Relaxed structures: Sn2PbSi5

In Sn2PbSi5, every Sn atom was replaced by C or Ge. Each began in the structure of Sn2PbSi5, and the atoms and the lattice relaxed within its symmetry.

Sn2PbSi5 (Cm), relaxed in vdW-DF3-opt2 (Quantum ESPRESSO):
{"group": "Cm", "cell": {"a": 13.892, "b": 4.178, "c": 7.239, "beta": 99.44}, "sites": [["Pb", "2a", 0.1947, 0, 0.0471], ["Si", "2a", 0.1172, 0.5, 0.8574], ["Si", "2a", 0.1809, 0.5, 0.5796], ["Si", "2a", 0.3895, 0, 0.1234], ["Si", "2a", 0.431, 0.5, 0.2981], ["Si", "2a", 0.4447, 0, 0.8255], ["Sn", "2a", 0.1198, 0, 0.3882], ["Sn", "2a", 0.3721, 0.5, 0.6308]]}

Sn2PbSi5 (Cm), relaxed in r2SCAN+SOC (our DFT code):
{"group": "Cm", "cell": {"a": 13.839, "b": 4.162, "c": 7.214, "beta": 99.46}, "sites": [["Pb", "2a", 0.1943, 0, 0.0469], ["Si", "2a", 0.1176, 0.5, 0.8579], ["Si", "2a", 0.181, 0.5, 0.5802], ["Si", "2a", 0.3888, 0, 0.1225], ["Si", "2a", 0.4309, 0.5, 0.297], ["Si", "2a", 0.4451, 0, 0.8261], ["Sn", "2a", 0.1197, 0, 0.3888], ["Sn", "2a", 0.3725, 0.5, 0.6306]]}

Sn2PbSi5 (Cm), relaxed in HISS (our DFT code):
{"group": "Cm", "cell": {"a": 13.75, "b": 4.139, "c": 7.169, "beta": 99.5}, "sites": [["Pb", "2a", 0.194, 0, 0.0471], ["Si", "2a", 0.1181, 0.5, 0.8585], ["Si", "2a", 0.1812, 0.5, 0.5795], ["Si", "2a", 0.3882, 0, 0.1226], ["Si", "2a", 0.4311, 0.5, 0.2977], ["Si", "2a", 0.4448, 0, 0.8256], ["Sn", "2a", 0.1199, 0, 0.3885], ["Sn", "2a", 0.3726, 0.5, 0.6305]]}

PbC2Si5 (Cm), unstable to distortion according to a learned potential, relaxed in PBEsol (our DFT code):
{"group": "Cm", "cell": {"a": 11.22, "b": 3.106, "c": 7.347, "beta": 98.08}, "sites": [["C", "2a", 0.1365, 0, 0.4078], ["C", "2a", 0.3764, 0.5, 0.5623], ["Pb", "2a", 0.3282, 0.5, 0.8755], ["Si", "2a", 0.045, 0, 0.6125], ["Si", "2a", 0.0857, 0.5, 0.8824], ["Si", "2a", 0.0901, 0.5, 0.2616], ["Si", "2a", 0.3056, 0, 0.4605], ["Si", "2a", 0.3823, 0, 0.1874]]}

PbC2Si5 (Cm), unstable to distortion according to a learned potential, relaxed in r2SCAN+SOC (our DFT code):
{"group": "Cm", "cell": {"a": 11.289, "b": 3.13, "c": 7.364, "beta": 98.35}, "sites": [["C", "2a", 0.1358, 0, 0.4088], ["C", "2a", 0.3753, 0.5, 0.5605], ["Pb", "2a", 0.3308, 0.5, 0.8799], ["Si", "2a", 0.0432, 0, 0.6123], ["Si", "2a", 0.0875, 0.5, 0.2649], ["Si", "2a", 0.0911, 0.5, 0.8755], ["Si", "2a", 0.3049, 0, 0.4599], ["Si", "2a", 0.3815, 0, 0.1882]]}

PbC2Si5 (Cm), unstable to distortion according to a learned potential, relaxed in HSE06 (our DFT code):
{"group": "Cm", "cell": {"a": 11.235, "b": 3.122, "c": 7.311, "beta": 98.15}, "sites": [["C", "2a", 0.1358, 0, 0.4073], ["C", "2a", 0.3749, 0.5, 0.5636], ["Pb", "2a", 0.3306, 0.5, 0.8785], ["Si", "2a", 0.0434, 0, 0.6119], ["Si", "2a", 0.0884, 0.5, 0.2624], ["Si", "2a", 0.0903, 0.5, 0.8783], ["Si", "2a", 0.3049, 0, 0.4606], ["Si", "2a", 0.3817, 0, 0.1873]]}

PbC2Si5 (Cm), unstable to distortion according to a learned potential, relaxed in HISS (our DFT code):
{"group": "Cm", "cell": {"a": 11.211, "b": 3.116, "c": 7.229, "beta": 98.26}, "sites": [["C", "2a", 0.135, 0, 0.4065], ["C", "2a", 0.374, 0.5, 0.5649], ["Pb", "2a", 0.3317, 0.5, 0.8799], ["Si", "2a", 0.0424, 0, 0.6123], ["Si", "2a", 0.0875, 0.5, 0.2607], ["Si", "2a", 0.0937, 0.5, 0.8781], ["Si", "2a", 0.304, 0, 0.4607], ["Si", "2a", 0.3815, 0, 0.1868]]}

PbGe2Si5 (Cm), relaxed in PBEsol (our DFT code):
{"group": "Cm", "cell": {"a": 13.287, "b": 3.993, "c": 6.932, "beta": 99.75}, "sites": [["Ge", "2a", 0.1215, 0, 0.3975], ["Ge", "2a", 0.3706, 0.5, 0.6254], ["Pb", "2a", 0.1903, 0, 0.0601], ["Si", "2a", 0.1147, 0.5, 0.8474], ["Si", "2a", 0.1857, 0.5, 0.5659], ["Si", "2a", 0.3919, 0, 0.1291], ["Si", "2a", 0.4363, 0, 0.8086], ["Si", "2a", 0.4388, 0.5, 0.316]]}

PbGe2Si5 (Cm), relaxed in vdW-DF3-opt2 (Quantum ESPRESSO):
{"group": "Cm", "cell": {"a": 13.344, "b": 4.011, "c": 6.965, "beta": 99.74}, "sites": [["Ge", "2a", 0.1218, 0, 0.3974], ["Ge", "2a", 0.3705, 0.5, 0.6251], ["Pb", "2a", 0.19, 0, 0.0607], ["Si", "2a", 0.1148, 0.5, 0.8475], ["Si", "2a", 0.1857, 0.5, 0.5655], ["Si", "2a", 0.3918, 0, 0.1292], ["Si", "2a", 0.4361, 0, 0.8079], ["Si", "2a", 0.4393, 0.5, 0.3167]]}

PbGe2Si5 (Cm), relaxed in r2SCAN+SOC (our DFT code):
{"group": "Cm", "cell": {"a": 13.296, "b": 3.998, "c": 6.941, "beta": 99.76}, "sites": [["Ge", "2a", 0.1217, 0, 0.3969], ["Ge", "2a", 0.3708, 0.5, 0.6254], ["Pb", "2a", 0.19, 0, 0.0597], ["Si", "2a", 0.1152, 0.5, 0.8483], ["Si", "2a", 0.1855, 0.5, 0.566], ["Si", "2a", 0.3912, 0, 0.129], ["Si", "2a", 0.4366, 0, 0.809], ["Si", "2a", 0.439, 0.5, 0.3158]]}

PbGe2Si5 (Cm), relaxed in HSE06 (our DFT code):
{"group": "Cm", "cell": {"a": 13.296, "b": 4.001, "c": 6.942, "beta": 99.75}, "sites": [["Ge", "2a", 0.1218, 0, 0.3965], ["Ge", "2a", 0.3708, 0.5, 0.6256], ["Pb", "2a", 0.19, 0, 0.0596], ["Si", "2a", 0.1154, 0.5, 0.8487], ["Si", "2a", 0.1855, 0.5, 0.5661], ["Si", "2a", 0.3911, 0, 0.1289], ["Si", "2a", 0.4367, 0, 0.8092], ["Si", "2a", 0.4388, 0.5, 0.3156]]}

PbGe2Si5 (Cm), relaxed in HISS (our DFT code):
{"group": "Cm", "cell": {"a": 13.224, "b": 3.98, "c": 6.905, "beta": 99.77}, "sites": [["Ge", "2a", 0.129, 0, 0.3746], ["Ge", "2a", 0.3781, 0.5, 0.604], ["Pb", "2a", 0.3102, 0.5, 0.9403], ["Si", "2a", 0.0611, 0, 0.6842], ["Si", "2a", 0.0634, 0.5, 0.191], ["Si", "2a", 0.1094, 0.5, 0.8711], ["Si", "2a", 0.3144, 0, 0.4342], ["Si", "2a", 0.3843, 0, 0.1506]]}

PbGe2Si5 (Cm), relaxed in LDA (CP2K):
{"group": "Cm", "cell": {"a": 13.114, "b": 3.95, "c": 6.846, "beta": 99.83}, "sites": [["Ge", "2a", 0.1221, 0, 0.395], ["Ge", "2a", 0.3711, 0.5, 0.6255], ["Pb", "2a", 0.1895, 0, 0.0601], ["Si", "2a", 0.1162, 0.5, 0.8505], ["Si", "2a", 0.1858, 0.5, 0.5655], ["Si", "2a", 0.39, 0, 0.1286], ["Si", "2a", 0.4366, 0, 0.809], ["Si", "2a", 0.4387, 0.5, 0.3157]]}

PbGe2Si5 (Cm), held on the lattice of Sn2PbSi5, relaxed in r2SCAN (our DFT code):
{"group": "Cm", "cell": {"a": 13.849, "b": 4.17, "c": 7.217, "beta": 99.51}, "sites": [["Ge", "2a", 0.1217, 0, 0.397], ["Ge", "2a", 0.3709, 0.5, 0.6262], ["Pb", "2a", 0.1891, 0, 0.0581], ["Si", "2a", 0.1152, 0.5, 0.848], ["Si", "2a", 0.1844, 0.5, 0.5672], ["Si", "2a", 0.391, 0, 0.1286], ["Si", "2a", 0.4377, 0, 0.8099], ["Si", "2a", 0.4399, 0.5, 0.3152]]}

PbGe2Si5 (Cm), held on the lattice of Sn2PbSi5, relaxed in PBEsol (our DFT code):
{"group": "Cm", "cell": {"a": 13.807, "b": 4.158, "c": 7.191, "beta": 99.53}, "sites": [["Ge", "2a", 0.1216, 0, 0.3974], ["Ge", "2a", 0.371, 0.5, 0.6261], ["Pb", "2a", 0.1894, 0, 0.0585], ["Si", "2a", 0.1149, 0.5, 0.8476], ["Si", "2a", 0.1847, 0.5, 0.5671], ["Si", "2a", 0.3913, 0, 0.1286], ["Si", "2a", 0.4375, 0, 0.8097], ["Si", "2a", 0.4396, 0.5, 0.3151]]}

PbGe2Si5 (Cm), held on the lattice of Sn2PbSi5, relaxed in r2SCAN+SOC (our DFT code):
{"group": "Cm", "cell": {"a": 13.836, "b": 4.166, "c": 7.209, "beta": 99.51}, "sites": [["Ge", "2a", 0.1217, 0, 0.3966], ["Ge", "2a", 0.3711, 0.5, 0.6262], ["Pb", "2a", 0.1891, 0, 0.058], ["Si", "2a", 0.1154, 0.5, 0.8485], ["Si", "2a", 0.1845, 0.5, 0.5671], ["Si", "2a", 0.3907, 0, 0.1285], ["Si", "2a", 0.4377, 0, 0.8101], ["Si", "2a", 0.4398, 0.5, 0.315]]}

PbGe2Si5 (Cm), held on the lattice of Sn2PbSi5, relaxed in HSE06 (our DFT code):
{"group": "Cm", "cell": {"a": 13.821, "b": 4.163, "c": 7.203, "beta": 99.5}, "sites": [["Ge", "2a", 0.1218, 0, 0.3961], ["Ge", "2a", 0.3712, 0.5, 0.6263], ["Pb", "2a", 0.1891, 0, 0.0578], ["Si", "2a", 0.1156, 0.5, 0.8491], ["Si", "2a", 0.1846, 0.5, 0.5671], ["Si", "2a", 0.3904, 0, 0.1284], ["Si", "2a", 0.4378, 0, 0.8102], ["Si", "2a", 0.4396, 0.5, 0.3149]]}

PbGe2Si5 (Cm), held on the lattice of Sn2PbSi5, relaxed in HISS (our DFT code):
{"group": "Cm", "cell": {"a": 13.747, "b": 4.142, "c": 7.165, "beta": 99.53}, "sites": [["Ge", "2a", 0.1219, 0, 0.3956], ["Ge", "2a", 0.3712, 0.5, 0.6261], ["Pb", "2a", 0.189, 0, 0.058], ["Si", "2a", 0.116, 0.5, 0.8499], ["Si", "2a", 0.1848, 0.5, 0.5668], ["Si", "2a", 0.3899, 0, 0.1284], ["Si", "2a", 0.4376, 0, 0.81], ["Si", "2a", 0.4396, 0.5, 0.3152]]}
